Crystal record: Hf2NiSi3 (Fmmm)

This crystal was built from Zr2NiSi3 (Fmmm) by replacing Zr by Hf.

Method
The geometry is from r2SCAN (VASP, 450 eV cutoff) under symmetry constraints. Values from PBEsol (VASP), the machine-learned potential MACE-MPA-0 and vdW-DF2 (VASP) follow a separate relaxation.

Computing times, on virtual CPUs of a shared Intel Xeon server
Method | k-points | One run
r2SCAN (VASP) | 7×7×7 | not given
PBEsol (VASP) | 7×7×7 | not given
vdW-DF2 (VASP) | 7×7×7 | not given
MACE-MPA-0 | n/a | under 1 s on 1 CPU
PBEsol+DMFT (w2dynamics) | 8×8×8 | 13 min on 8 CPUs
One run is the wall time to compute the 12-atom cell from scratch, at fixed geometry with those k-points, plus any analysis of its bands, orbitals and charges, which differs between methods. DMFT's k-points and times are for primitive cells, which can have fewer atoms, and one run covers its bands and all the iterations of its loop.

The properties listed below are for a state with no moment on Ni. vdW-DF2 is the second nonlocal van der Waals functional, made for molecules. The density of states is a broadened average over interpolated bands, and can be 20% or more from the value at the Fermi level itself.

Structure
The crystal is orthorhombic (Fmmm). Its primitive cell in POSCAR format:
Hf2NiSi3
1.0
0 3.8301 6.6339
3.6174 0 6.6339
3.6174 3.8301 0
Si Ni Hf
6 2 4
Direct
0.1729 0.1729 0.8271
0.8271 0.8271 0.1729
0.6552 0.1724 0.8276
0.3448 0.8276 0.1724
0.1724 0.6552 0.3448
0.8276 0.3448 0.6552
0.3341 0.3341 0.6659
0.6659 0.6659 0.3341
0.25 0.25 0.25
0.75 0.75 0.75
0.7596 0.2404 0.2404
0.2404 0.7596 0.7596

Stability
At 0 K, MACE-MPA-0 finds no imaginary vibration in a supercell of 24 atoms.

Properties
Method | Formation energy (eV/atom) | Volume per atom (Å³) | Bulk modulus (GPa) | Density of states within 0.4 eV of E_F (states/eV per atom)
r2SCAN | −0.681 | 15.32 | n/a | 0.24
PBEsol | −0.736 | 15.16 | n/a | 0.26
MACE-MPA-0 | −0.649 | 15.62 | 147 | n/a
vdW-DF2 | −0.348 | 16.43 | n/a | 0.29

It has no band gap in r2SCAN, and the states at the Fermi level are mainly Hf d and Ni d. Dynamical mean-field theory (PBEsol+DMFT in w2dynamics; U = 8.5 eV and J = 0.93 eV on Ni d) describes the paramagnet at 600 K. Such results depend on U and J. The paramagnet is a Fermi liquid. It has a mass enhancement of 1.0 and no large unscreened d moment.